Relaxed structures: Ga2NAs

Films of Ga2NAs with (11-20) faces were cut to different thicknesses. Each has the bulk's composition, and bare surfaces. Indices refer to the conventional cell of the ordered crystal (R3m). The in-plane lattice was held at the bulk's, and all atoms relaxed.

The (11-20) surface of Ga2NAs (R3m), 3.6 Å film, relaxed in r2SCAN (VASP):
8
Lattice="6.3455 -0.0192 0 -2.0186 5.8898 0 0 0 14.7876" pbc="T T F"
As 3.365 2.089 5.978
N -0.768 5.017 7.009
Ga 5.248 3.149 7.103
Ga 2.9 0.008 7.157
Ga 1.891 2.953 7.631
Ga 6.258 0.204 7.684
N 0.241 2.072 7.778
As 2.355 5.034 8.81

The (11-20) surface of Ga2NAs (R3m), 5.4 Å film, relaxed in r2SCAN (VASP):
12
Lattice="6.3455 -0.0192 0 -2.0186 5.8898 0 0 0 16.5752" pbc="T T F"
As 3.155 2.298 6.02
Ga 2.849 0.001 6.615
N -0.819 5.021 6.749
Ga -1.009 3.139 6.89
Ga 0.294 0.017 8.288
N 0.134 2.126 8.288
Ga 2.065 2.701 8.288
As 2.353 5.089 8.288
Ga -1.009 3.139 9.685
N -0.819 5.021 9.827
Ga 2.849 0.001 9.96
As 3.155 2.298 10.555

The (11-20) surface of Ga2NAs (R3m), 7.2 Å film, relaxed in r2SCAN (VASP):
16
Lattice="6.3455 -0.0192 0 -2.0186 5.8898 0 0 0 18.3627" pbc="T T F"
As 3.188 2.288 5.879
Ga 2.825 0.065 6.712
Ga 5.261 3.107 7.029
N -0.808 5.018 6.952
Ga 1.998 2.752 8.017
Ga 0.264 0.064 8.334
N 0.124 2.151 8.252
As 2.293 5.102 8.35
As 3.302 2.158 10.013
Ga -0.745 3.009 10.029
N -0.885 5.096 10.111
Ga 0.989 5.697 10.346
Ga 6.27 0.162 11.334
N 0.201 2.073 11.41
Ga 1.816 3.01 11.65
As 2.179 5.233 12.484
